Relaxed structures: TiSiO4

In TiSiO4, one Ti atom in 4 was replaced by In, Sb or Bi. All runs used one cell of 24 atoms, in which the atoms and the lattice relaxed.

In substituting for Ti in TiSiO4 (F-43m), 1 in 4, spin-polarized, relaxed in PBEsol (VASP):
{"group": "P-43m", "cell": {"a": 8.016}, "sites": [["In", "1b", 0.5, 0.5, 0.5], ["O", "4e", 0.3574, 0.3574, 0.3574], ["O", "12i", 0.1252, 0.1252, 0.3612], ["Si", "4e", 0.2433, 0.2433, 0.2433], ["Ti", "3d", 0, 0, 0.5]]}

Sb substituting for Ti in TiSiO4 (F-43m), 1 in 4, spin-polarized, relaxed in PBEsol (VASP):
{"group": "R3", "cell": {"a": 11.108, "c": 13.133}, "sites": [["O", "3a", 0, 0, 0.3659], ["O", "9b", 0.0114, 0.7809, 0.9053], ["O", "9b", 0.0377, 0.8422, 0.5163], ["O", "9b", 0.0444, 0.5275, 0.3722], ["O", "9b", 0.0797, 0.3844, 0.5459], ["O", "9b", 0.1594, 0.0741, 0.2002], ["Sb", "3a", 0, 0, 0.5115], ["Si", "3a", 0, 0, 0.2429], ["Si", "9b", 0.0045, 0.5201, 0.2521], ["Ti", "9b", 0.0093, 0.4916, 0.5062]]}

Bi substituting for Ti in TiSiO4 (F-43m), 1 in 4, spin-polarized, relaxed in PBEsol (VASP):
24
Lattice="0.013 -7.6493 0.0785 -0.0695 -0.0785 7.7879 -7.6538 0.013 0.0695" pbc="T T T"
Ti -7.493 -3.857 0.498
O -2.435 -0.891 0.565
O -4.853 -6.896 0.87
O -1.075 -3.037 1.444
O -6.286 -4.736 1.527
Si -2.105 -1.839 1.852
Si -5.523 -6.06 2.106
O -3.551 -2.439 2.337
O -6.595 -7.023 2.87
O -1.412 -0.968 3.039
O -4.337 -5.631 3.149
Ti -0.166 -7.629 3.979
Bi -3.905 -3.762 3.971
O -0.991 -6.234 4.759
O -5.731 -3.245 4.855
O -7.061 -0.97 5.249
O -2.418 -4.068 5.473
Si -6.047 -2.049 5.931
Si -1.794 -5.496 5.969
O -4.672 -1.282 6.371
O -2.971 -6.492 6.509
O -0.755 -5.153 7.181
O -6.753 -2.717 7.242
Ti -3.791 -0.102 7.433
